Relaxed structures: Hf2Co3Si4

One point defect at a time was put into Hf2Co3Si4: Co vacancy (6-fold site); Hf vacancy; Co-on-Hf antisite. The perfect cell has 36 atoms. Its lattice was held, and the atoms relaxed.

Hf2Co3Si4 (P21/c), relaxed in PBEsol:
{"group": "P2_1/c", "cell": {"a": 7.232, "b": 6.718, "c": 5.126, "beta": 110.75}, "sites": [["Co", "2a", 0, 0, 0], ["Co", "4e", 0.4622, 0.2485, 0.4814], ["Hf", "4e", 0.2111, 0.5992, 0.105], ["Si", "4e", 0.1242, 0.25, 0.3121], ["Si", "4e", 0.361, 0.5205, 0.6787]]}

Hf2Co3Si4 (P21/c), relaxed in r2SCAN:
{"group": "P2_1/c", "cell": {"a": 7.255, "b": 6.726, "c": 5.14, "beta": 110.75}, "sites": [["Co", "2a", 0, 0, 0], ["Co", "4e", 0.4634, 0.2363, 0.4849], ["Hf", "4e", 0.2101, 0.6003, 0.0997], ["Si", "4e", 0.1258, 0.2495, 0.3134], ["Si", "4e", 0.3608, 0.519, 0.6643]]}

A neutral Co vacancy (6-fold site) in Hf2Co3Si4 (P21/c), 36-atom cell, relaxed in PBEsol:
{"group": "P-1", "cell": {"a": 7.232, "b": 8.45, "c": 8.45, "alpha": 105.31, "beta": 102.41, "gamma": 102.41}, "sites": [["Co", "1a", 0, 0, 0], ["Co", "1b", 0, 0, 0.5], ["Co", "1g", 0, 0.5, 0.5], ["Co", "2i", 0.4526, 0.6156, 0.8658], ["Co", "2i", 0.4561, 0.8621, 0.115], ["Co", "2i", 0.4579, 0.3668, 0.6097], ["Co", "2i", 0.4612, 0.1133, 0.3647], ["Hf", "2i", 0.2114, 0.85, 0.7583], ["Hf", "2i", 0.2134, 0.2529, 0.8524], ["Hf", "2i", 0.214, 0.7554, 0.3549], ["Hf", "2i", 0.2167, 0.3533, 0.2534], ["Si", "2i", 0.1101, 0.5234, 0.7844], ["Si", "2i", 0.1128, 0.7721, 0.0329], ["Si", "2i", 0.1213, 0.2799, 0.5271], ["Si", "2i", 0.1234, 0.0333, 0.2812], ["Si", "2i", 0.3576, 0.6023, 0.5829], ["Si", "2i", 0.3613, 0.0812, 0.6021], ["Si", "2i", 0.3632, 0.0991, 0.0796], ["Si", "2i", 0.3711, 0.5799, 0.1069]]}

A neutral Co vacancy (6-fold site) in Hf2Co3Si4 (P21/c), 36-atom cell, relaxed in r2SCAN:
{"group": "P-1", "cell": {"a": 7.255, "b": 8.465, "c": 8.465, "alpha": 105.23, "beta": 102.42, "gamma": 102.42}, "sites": [["Co", "1a", 0, 0, 0], ["Co", "1b", 0, 0, 0.5], ["Co", "1g", 0, 0.5, 0.5], ["Co", "2i", 0.4529, 0.6147, 0.8667], ["Co", "2i", 0.4574, 0.863, 0.1141], ["Co", "2i", 0.4578, 0.3684, 0.6073], ["Co", "2i", 0.4616, 0.1118, 0.3656], ["Hf", "2i", 0.2115, 0.8513, 0.7584], ["Hf", "2i", 0.2126, 0.2534, 0.8531], ["Hf", "2i", 0.2137, 0.7556, 0.3551], ["Hf", "2i", 0.2167, 0.3538, 0.2534], ["Si", "2i", 0.1118, 0.5241, 0.7831], ["Si", "2i", 0.1151, 0.7744, 0.0331], ["Si", "2i", 0.1221, 0.2799, 0.5265], ["Si", "2i", 0.1246, 0.034, 0.2816], ["Si", "2i", 0.3566, 0.6036, 0.5847], ["Si", "2i", 0.3608, 0.0833, 0.6028], ["Si", "2i", 0.3628, 0.0998, 0.0811], ["Si", "2i", 0.3736, 0.5821, 0.1093]]}

A neutral Hf vacancy in Hf2Co3Si4 (P21/c), 36-atom cell, relaxed in PBEsol:
35
Lattice="-2.5628 -6.7628 0 -5.1257 0 -6.7176 5.1257 0 -6.7176" pbc="T T T"
Si -1.293 -5.912 -11.756
Co -1.288 -3.621 -11.628
Hf -0.034 -1.413 -10.766
Si -2.65 -2.417 -10.205
Si 0.09 -4.393 -9.873
Hf -2.513 -5.332 -9.399
Co -1.254 -3.136 -8.53
Si -3.835 -0.839 -8.4
Si -1.287 -0.846 -8.407
Si 1.301 -0.836 -8.395
Co 1.271 -3.16 -8.311
Co -3.815 -3.14 -8.262
Hf -5.086 -5.321 -7.371
Si -2.324 -4.346 -6.843
Si 2.603 -4.311 -6.839
Co -0.004 -0.015 -6.721
Si -5.231 -2.457 -6.588
Si -0.102 -2.524 -6.581
Hf -2.593 -1.444 -6.057
Hf 2.522 -1.407 -6.08
Co -3.857 -3.64 -5.163
Si -1.308 -5.882 -5.071
Si 1.293 -5.872 -5.09
Co 1.289 -3.604 -5.079
Si -3.843 -5.923 -5.034
Co -1.309 -3.613 -4.862
Hf -0.044 -1.42 -4.027
Si -2.686 -2.45 -3.481
Co 0.005 -6.742 -3.398
Co -2.583 -0.064 -3.415
Si 0.111 -4.318 -3.21
Hf -2.531 -5.317 -2.687
Co -1.262 -3.13 -1.794
Si -1.319 -0.791 -1.68
Co -2.565 -6.758 -0.01

A neutral Hf vacancy in Hf2Co3Si4 (P21/c), 36-atom cell, relaxed in r2SCAN:
35
Lattice="-2.5699 -6.7849 0 -5.1399 0 -6.7263 5.1399 0 -6.7263" pbc="T T T"
Si -1.299 -5.924 -11.769
Co -1.295 -3.631 -11.634
Hf -0.035 -1.422 -10.781
Si -2.669 -2.426 -10.214
Si 0.101 -4.397 -9.888
Hf -2.511 -5.345 -9.407
Co -1.259 -3.148 -8.55
Si -1.292 -0.855 -8.418
Si -3.841 -0.848 -8.412
Si 1.305 -0.848 -8.406
Co -3.824 -3.152 -8.263
Co 1.281 -3.17 -8.311
Hf -5.097 -5.334 -7.383
Si -2.316 -4.361 -6.847
Si 2.622 -4.329 -6.841
Co -0.005 -0.014 -6.731
Si -5.254 -2.464 -6.603
Si -0.114 -2.528 -6.597
Hf -2.603 -1.45 -6.062
Hf 2.526 -1.414 -6.085
Co -3.87 -3.65 -5.184
Si -1.323 -5.892 -5.074
Si 1.305 -5.884 -5.093
Co 1.289 -3.615 -5.098
Si -3.855 -5.935 -5.038
Co -1.315 -3.623 -4.861
Hf -0.05 -1.428 -4.034
Si -2.701 -2.459 -3.482
Co 0.005 -6.763 -3.407
Co -2.592 -0.06 -3.418
Si 0.12 -4.334 -3.224
Hf -2.539 -5.333 -2.684
Co -1.262 -3.144 -1.808
Si -1.321 -0.808 -1.683
Co -2.572 -6.783 -0.01

A neutral Co-on-Hf antisite in Hf2Co3Si4 (P21/c), 36-atom cell, spin-polarized, relaxed in PBEsol:
36
Lattice="-2.5628 -6.7628 0 -5.1257 0 -6.7176 5.1257 0 -6.7176" pbc="T T T"
Co -1.268 -3.612 -11.871
Si -1.282 -5.898 -11.766
Hf 0.033 -1.375 -10.787
Si -2.421 -2.424 -10.177
Si -0.107 -4.366 -9.884
Hf -2.577 -5.339 -9.375
Co -3.86 -3.112 -8.508
Co 1.222 -3.149 -8.483
Si -1.28 -0.859 -8.393
Si -3.838 -0.815 -8.396
Si 1.266 -0.842 -8.427
Co -1.262 -3.177 -8.245
Co 0.03 -5.718 -7.722
Hf -5.161 -5.336 -7.383
Si -2.648 -4.296 -6.814
Si 2.317 -4.318 -6.815
Co -2.518 -6.712 -6.742
Co 2.517 -6.707 -6.727
Si -5.012 -2.457 -6.575
Si 0.109 -2.485 -6.546
Hf 2.6 -1.397 -6.073
Hf -2.526 -1.414 -6.046
Si -1.271 -5.867 -5.091
Si 1.285 -5.84 -5.061
Co -1.278 -3.608 -5.074
Si -3.83 -5.912 -5.044
Co -3.843 -3.628 -4.878
Co 1.33 -3.576 -4.821
Hf 0.056 -1.393 -4.035
Si -2.477 -2.453 -3.462
Co 0.011 -6.738 -3.397
Co -2.565 -0.069 -3.41
Si -0.109 -4.303 -3.194
Hf -2.62 -5.333 -2.68
Si -1.259 -0.838 -1.706
Co -1.333 -3.125 -1.509

A neutral Co-on-Hf antisite in Hf2Co3Si4 (P21/c), 36-atom cell, spin-polarized, relaxed in r2SCAN (doubtful):
36
Lattice="-2.5699 -6.7849 0 -5.1399 0 -6.7263 5.1399 0 -6.7263" pbc="T T T"
Co -1.271 -3.626 -11.902
Si -1.288 -5.921 -11.778
Hf 0.037 -1.391 -10.791
Si -2.426 -2.431 -10.191
Si -0.118 -4.37 -9.916
Hf -2.59 -5.352 -9.384
Co 1.231 -3.166 -8.508
Co -3.876 -3.124 -8.527
Si -1.284 -0.864 -8.393
Si 1.274 -0.859 -8.447
Si -3.854 -0.826 -8.4
Co -1.271 -3.187 -8.252
Co 0.017 -5.637 -7.754
Hf -5.18 -5.351 -7.395
Si -2.658 -4.316 -6.822
Si 2.314 -4.335 -6.818
Co -2.504 -6.735 -6.75
Co 2.508 -6.735 -6.734
Si -5.017 -2.467 -6.585
Si 0.119 -2.482 -6.568
Hf 2.61 -1.395 -6.077
Hf -2.528 -1.424 -6.047
Si -3.834 -5.93 -5.053
Si -1.289 -5.883 -5.063
Co -1.271 -3.624 -5.102
Si 1.308 -5.86 -5.038
Co -3.848 -3.645 -4.883
Co 1.332 -3.589 -4.828
Hf 0.055 -1.401 -4.042
Si -2.471 -2.47 -3.468
Co 0.01 -6.765 -3.388
Co -2.563 -0.079 -3.426
Si -0.117 -4.319 -3.207
Hf -2.639 -5.354 -2.672
Si -1.271 -0.853 -1.709
Co -1.337 -3.143 -1.501
